Relaxed structures: ScAlO3

In ScAlO3, one Sc atom in 8 was replaced by Cd, Lu or Pb. All runs used one cell of 40 atoms, in which the atoms and the lattice relaxed.

ScAlO3 (Pnma), relaxed in r2SCAN+rVV10:
{"group": "Pnma", "cell": {"a": 5.217, "b": 7.189, "c": 4.919}, "sites": [["Al", "4a", 0, 0, 0], ["O", "4c", 0.0442, 0.75, 0.1205], ["O", "8d", 0.1945, 0.5614, 0.6909], ["Sc", "4c", 0.07, 0.25, 0.4785]]}

Cd substituting for Sc in ScAlO3 (Pnma), 1 in 8, spin-polarized, relaxed in r2SCAN:
40
Lattice="-5.2376 0 -4.9564 5.2399 0 -4.9589 0 -7.23 0" pbc="T T T"
O 0.233 -1.807 -9.324
O -1.082 -6.831 -8.457
O -1.082 -4.014 -8.457
Cd 0.296 -5.422 -7.484
Al 2.603 -7.226 -7.439
Al 2.603 -3.619 -7.439
Sc -0.355 -1.807 -7.333
O -2.838 -5.422 -6.839
O 2.439 -5.422 -6.849
O 1.04 -3.137 -6.456
O 1.04 -0.478 -6.456
O -1.575 -3.164 -5.929
O 3.648 -3.165 -5.919
O -1.575 -0.451 -5.929
O 3.648 -0.45 -5.919
O -0.246 -5.422 -5.392
Sc 2.267 -1.807 -5.078
Sc -2.98 -1.807 -5.039
Sc 2.978 -5.422 -4.861
Al 0 -3.591 -4.938
Al 0 -0.024 -4.938
Sc -2.279 -5.422 -4.842
O 0.238 -1.807 -4.338
O -3.589 -6.855 -4.064
O -3.589 -3.99 -4.064
O 1.594 -6.783 -3.999
O 1.594 -4.062 -3.999
O -1.016 -6.809 -3.41
O -1.016 -4.036 -3.41
O -2.387 -1.807 -3.062
O 2.857 -1.807 -3.085
Sc 0.359 -5.422 -2.609
Al 2.605 -3.609 -2.474
Al 2.605 -0.006 -2.474
Sc -0.376 -1.807 -2.365
O 1.023 -3.163 -1.54
O 1.023 -0.452 -1.54
O -0.223 -5.422 -0.61
Al 0.018 -7.222 -0.016
Al 0.018 -3.622 -0.016

Cd substituting for Sc in ScAlO3 (Pnma), 1 in 8, spin-polarized, relaxed in PBEsol:
40
Lattice="-5.2341 0 -4.9468 5.2388 0 -4.9517 0 -7.2245 0" pbc="T T T"
O 0.242 -1.806 -9.3
O -1.076 -6.82 -8.438
O -1.076 -4.017 -8.438
Cd 0.297 -5.418 -7.468
Al 2.601 -7.22 -7.428
Al 2.601 -3.617 -7.428
Sc -0.358 -1.806 -7.321
O -2.843 -5.418 -6.816
O 2.432 -5.418 -6.826
O 1.039 -3.123 -6.447
O 1.039 -0.489 -6.447
O -1.574 -3.152 -5.916
O 3.645 -3.155 -5.908
O -1.574 -0.46 -5.916
O 3.645 -0.457 -5.908
O -0.253 -5.418 -5.387
Sc 2.263 -1.806 -5.074
Al -5.218 -7.216 -4.961
Al -5.218 -3.621 -4.961
Sc -2.983 -1.806 -5.034
Al 0.001 -3.587 -4.93
Al 0.001 -0.025 -4.93
Sc -2.271 -5.418 -4.83
Sc 2.984 -5.418 -4.845
O 0.247 -1.806 -4.317
O -3.577 -6.848 -4.067
O -3.577 -3.989 -4.067
O 1.597 -6.77 -3.996
O 1.597 -4.067 -3.996
O -1.012 -6.797 -3.398
O -1.012 -4.04 -3.398
O -2.38 -1.806 -3.068
O 2.862 -1.806 -3.091
Sc 0.364 -5.418 -2.61
Al 2.607 -3.605 -2.472
Al 2.607 -0.007 -2.472
Sc -0.382 -1.806 -2.355
O 1.02 -3.153 -1.542
O 1.02 -0.46 -1.542
O -0.231 -5.418 -0.623

Cd substituting for Sc in ScAlO3 (Pnma), 1 in 8, spin-polarized, relaxed in r2SCAN+rVV10:
40
Lattice="-5.2302 0 -4.9466 5.2331 0 -4.9497 0 -7.2055 0" pbc="T T T"
O 0.231 -1.801 -9.308
O -1.077 -6.81 -8.437
O -1.077 -3.998 -8.437
Cd 0.294 -5.404 -7.469
Al 2.599 -7.201 -7.425
Al 2.599 -3.608 -7.425
Sc -0.355 -1.801 -7.32
O -2.831 -5.404 -6.827
O 2.437 -5.404 -6.839
O 1.037 -3.128 -6.446
O 1.037 -0.474 -6.446
O -1.573 -3.156 -5.915
O 3.641 -3.158 -5.904
O -1.573 -0.447 -5.915
O 3.641 -0.445 -5.904
O -0.242 -5.404 -5.379
Sc 2.261 -1.801 -5.067
Al -5.211 -7.198 -4.964
Al -5.211 -3.61 -4.964
Sc -2.977 -1.801 -5.028
Sc 2.975 -5.404 -4.857
Al 0 -3.58 -4.929
Al 0 -0.023 -4.929
Sc -2.272 -5.404 -4.832
O 0.236 -1.801 -4.331
O -3.582 -6.834 -4.06
O -3.582 -3.974 -4.06
O 1.595 -6.763 -3.994
O 1.595 -4.046 -3.994
O -1.013 -6.789 -3.4
O -1.013 -4.02 -3.4
O -2.387 -1.801 -3.053
O 2.852 -1.801 -3.078
Sc 0.361 -5.404 -2.604
Al 2.601 -3.597 -2.468
Al 2.601 -0.006 -2.468
Sc -0.379 -1.801 -2.362
O 1.021 -3.154 -1.541
O 1.021 -0.449 -1.541
O -0.22 -5.404 -0.607

Lu substituting for Sc in ScAlO3 (Pnma), 1 in 8, relaxed in r2SCAN:
40
Lattice="-5.244 0 -4.9553 5.2352 0 -4.946 0 -7.2227 0" pbc="T T T"
O 0.229 -1.806 -9.304
O -1.068 -6.817 -8.416
O -1.068 -4.017 -8.416
Lu 0.343 -5.417 -7.519
Sc -0.379 -1.806 -7.321
O -2.848 -5.417 -6.838
O 2.444 -5.417 -6.82
O 1.011 -3.177 -6.478
O 1.011 -0.434 -6.478
O -1.598 -3.167 -5.911
O 3.638 -3.15 -5.906
O 3.638 -0.461 -5.906
O -1.598 -0.445 -5.911
O -0.25 -5.417 -5.459
Sc -2.986 -1.806 -5.053
Sc 2.257 -1.806 -5.051
Al -0.008 -3.603 -4.932
Al -0.008 -0.008 -4.932
Sc -2.267 -5.417 -4.849
Sc 2.979 -5.417 -4.837
O 0.232 -1.806 -4.356
O -3.624 -6.8 -4.018
O 1.589 -6.779 -3.998
O 1.589 -4.055 -3.998
O -3.624 -4.034 -4.018
O -1.016 -6.798 -3.408
O -1.016 -4.037 -3.408
O -2.388 -1.806 -3.077
O 2.835 -1.806 -3.066
Sc 0.357 -5.417 -2.586
Al -2.604 -3.603 -2.478
Al 2.605 -3.602 -2.479
Al -2.604 -0.008 -2.478
Al 2.605 -0.01 -2.479
Sc -0.367 -1.806 -2.373
O 1.018 -3.164 -1.527
O 1.018 -0.447 -1.527
O -0.221 -5.417 -0.584
Al -0.005 -3.598 -0.014
Al -0.005 -0.013 -0.014

Lu substituting for Sc in ScAlO3 (Pnma), 1 in 8, relaxed in PBEsol:
40
Lattice="-5.2409 0 -4.9444 5.2331 0 -4.9362 0 -7.2205 0" pbc="T T T"
O 0.237 -1.805 -9.273
O -1.066 -6.807 -8.396
O -1.066 -4.023 -8.396
Lu 0.349 -5.415 -7.507
Sc -0.383 -1.805 -7.302
O -2.853 -5.415 -6.812
O 2.439 -5.415 -6.795
O 1.008 -3.169 -6.469
O 1.008 -0.441 -6.469
O -1.599 -3.157 -5.895
O 3.634 -3.141 -5.89
O -1.599 -0.453 -5.895
O 3.634 -0.469 -5.89
O -0.256 -5.415 -5.457
Sc -2.988 -1.805 -5.047
Sc 2.253 -1.805 -5.044
Al -0.008 -3.602 -4.922
Al -0.008 -0.008 -4.922
Sc -2.261 -5.415 -4.834
Sc 2.982 -5.415 -4.823
O 0.239 -1.805 -4.337
O -3.619 -6.792 -4.014
O 1.591 -6.769 -3.993
O 1.591 -4.061 -3.993
O -3.619 -4.039 -4.014
O -1.013 -6.788 -3.397
O -1.013 -4.043 -3.397
O -2.38 -1.805 -3.081
O 2.841 -1.805 -3.071
Sc 0.361 -5.415 -2.585
Al -2.603 -3.601 -2.472
Al 2.603 -3.601 -2.474
Al -2.603 -0.009 -2.472
Al 2.603 -0.01 -2.474
Sc -0.371 -1.805 -2.364
O 1.015 -3.155 -1.527
O 1.015 -0.456 -1.527
O -0.226 -5.415 -0.593
Al -0.005 -3.597 -0.014
Al -0.005 -0.013 -0.014

Lu substituting for Sc in ScAlO3 (Pnma), 1 in 8, relaxed in r2SCAN+rVV10:
40
Lattice="-5.2369 0 -4.9447 5.2287 0 -4.9359 0 -7.2015 0" pbc="T T T"
O 0.228 -1.8 -9.286
O -1.065 -6.799 -8.395
O -1.065 -4.003 -8.395
Lu 0.345 -5.401 -7.503
Sc -0.381 -1.8 -7.307
O -2.841 -5.401 -6.825
O 2.443 -5.401 -6.808
O 1.009 -3.169 -6.467
O 1.009 -0.432 -6.467
O -1.596 -3.16 -5.895
O 3.632 -3.143 -5.891
O 3.632 -0.458 -5.891
O -1.596 -0.441 -5.895
O -0.246 -5.401 -5.447
Sc -2.984 -1.8 -5.042
Sc 2.252 -1.8 -5.04
Al -0.007 -3.593 -4.922
Al -0.007 -0.008 -4.922
Sc -2.261 -5.401 -4.839
Sc 2.977 -5.401 -4.828
O 0.23 -1.8 -4.348
O -3.619 -6.782 -4.012
O 1.588 -6.761 -3.993
O -3.619 -4.02 -4.012
O 1.588 -4.041 -3.993
O -1.014 -6.779 -3.399
O -1.014 -4.023 -3.399
O -2.387 -1.8 -3.069
O 2.829 -1.8 -3.058
Sc 0.359 -5.401 -2.58
Al -2.602 -3.592 -2.473
Al 2.602 -3.591 -2.474
Al -2.602 -0.008 -2.473
Al 2.602 -0.009 -2.474
Sc -0.369 -1.8 -2.368
O 1.016 -3.157 -1.526
O 1.016 -0.444 -1.526
O -0.218 -5.401 -0.581
Al -0.005 -3.588 -0.014
Al -0.005 -0.013 -0.014

Pb substituting for Sc in ScAlO3 (Pnma), 1 in 8, spin-polarized, relaxed in r2SCAN:
40
Lattice="-5.2488 0 -4.9817 5.2461 0 -4.9788 0 -7.2639 0" pbc="T T T"
O 0.235 -1.816 -9.37
O -1.11 -6.902 -8.521
O -1.11 -3.994 -8.521
Pb 0.251 -5.448 -7.503
Sc -0.37 -1.816 -7.367
O -2.831 -5.448 -6.879
O 2.481 -5.448 -6.877
O 1.042 -3.155 -6.483
O 1.042 -0.477 -6.483
O -1.569 -3.18 -5.968
O 3.655 -3.164 -5.957
O -1.569 -0.452 -5.968
O 3.655 -0.468 -5.957
O -0.255 -5.448 -5.374
Sc -2.983 -1.816 -5.069
Sc 2.28 -1.816 -5.09
Sc -2.294 -5.448 -4.867
Sc 2.973 -5.448 -4.877
Al -0.006 -3.594 -4.934
Al -0.006 -0.038 -4.934
O 0.24 -1.816 -4.357
O -3.586 -6.898 -4.089
O -3.586 -3.998 -4.089
O 1.589 -6.813 -4.013
O 1.589 -4.083 -4.013
O -1.014 -6.852 -3.415
O -1.014 -4.044 -3.415
O -2.387 -1.816 -3.093
O 2.835 -1.816 -3.082
Sc 0.353 -5.448 -2.62
Al -2.615 -3.614 -2.499
Al 2.591 -3.607 -2.491
Al -2.615 -0.018 -2.499
Al 2.591 -0.025 -2.491
Sc -0.375 -1.816 -2.374
O 1.024 -3.177 -1.543
O 1.024 -0.455 -1.543
O -0.22 -5.448 -0.598
Al 0.009 -3.62 -0.035
Al 0.009 -0.012 -0.035

Pb substituting for Sc in ScAlO3 (Pnma), 1 in 8, spin-polarized, relaxed in PBEsol:
40
Lattice="-5.2465 0 -4.9714 5.2457 0 -4.9705 0 -7.261 0" pbc="T T T"
O 0.243 -1.815 -9.34
O -1.111 -6.894 -8.505
O -1.111 -3.998 -8.505
Pb 0.262 -5.446 -7.492
Sc -0.373 -1.815 -7.35
O -2.836 -5.446 -6.854
O 2.485 -5.446 -6.854
O 1.04 -3.147 -6.474
O 1.04 -0.484 -6.474
O -1.57 -3.17 -5.954
O -1.57 -0.46 -5.954
O 3.652 -3.154 -5.943
O 3.652 -0.477 -5.943
O -0.261 -5.446 -5.364
Sc -2.986 -1.815 -5.064
Sc 2.278 -1.815 -5.083
Sc -2.289 -5.446 -4.854
Sc 2.976 -5.446 -4.861
Al -0.006 -3.592 -4.925
Al -0.006 -0.039 -4.925
O 0.249 -1.815 -4.338
O -3.579 -6.891 -4.088
O -3.579 -4.001 -4.088
O 1.591 -6.802 -4.009
O 1.591 -4.089 -4.009
O -1.01 -6.844 -3.404
O -1.01 -4.048 -3.404
O -2.38 -1.815 -3.098
O 2.841 -1.815 -3.087
Sc 0.356 -5.446 -2.62
Al -2.614 -3.611 -2.494
Al 2.59 -3.606 -2.486
Al -2.614 -0.019 -2.494
Al 2.59 -0.025 -2.486
Sc -0.38 -1.815 -2.366
O 1.021 -3.166 -1.543
O 1.021 -0.464 -1.543
O -0.226 -5.446 -0.607
Al 0.009 -3.62 -0.035
Al 0.009 -0.011 -0.035

Pb substituting for Sc in ScAlO3 (Pnma), 1 in 8, spin-polarized, relaxed in r2SCAN+rVV10:
40
Lattice="-5.2412 0 -4.9712 5.2389 0 -4.9688 0 -7.2419 0" pbc="T T T"
O 0.233 -1.81 -9.353
O -1.106 -6.885 -8.5
O -1.106 -3.978 -8.5
Pb 0.252 -5.431 -7.487
Sc -0.371 -1.81 -7.355
O -2.823 -5.431 -6.866
O 2.478 -5.431 -6.866
O 1.039 -3.146 -6.472
O 1.039 -0.475 -6.472
O -1.567 -3.173 -5.952
O -1.567 -0.448 -5.952
O 3.648 -3.157 -5.942
O 3.648 -0.464 -5.942
O -0.25 -5.431 -5.36
Sc -2.98 -1.81 -5.059
Sc 2.275 -1.81 -5.077
Sc -2.287 -5.431 -4.856
Sc 2.97 -5.431 -4.869
Al -0.005 -3.584 -4.925
Al -0.005 -0.037 -4.925
O 0.238 -1.81 -4.349
O -3.58 -6.878 -4.083
O -3.58 -3.985 -4.083
O 1.589 -6.795 -4.008
O 1.589 -4.068 -4.008
O -1.012 -6.832 -3.406
O -1.012 -4.03 -3.406
O -2.386 -1.81 -3.085
O 2.829 -1.81 -3.073
Sc 0.355 -5.431 -2.614
Al -2.612 -3.603 -2.493
Al 2.588 -3.597 -2.486
Al -2.612 -0.018 -2.493
Al 2.588 -0.024 -2.486
Sc -0.377 -1.81 -2.37
O 1.021 -3.169 -1.543
O 1.021 -0.451 -1.543
O -0.218 -5.431 -0.595
Al 0.009 -3.61 -0.035
Al 0.009 -0.011 -0.035
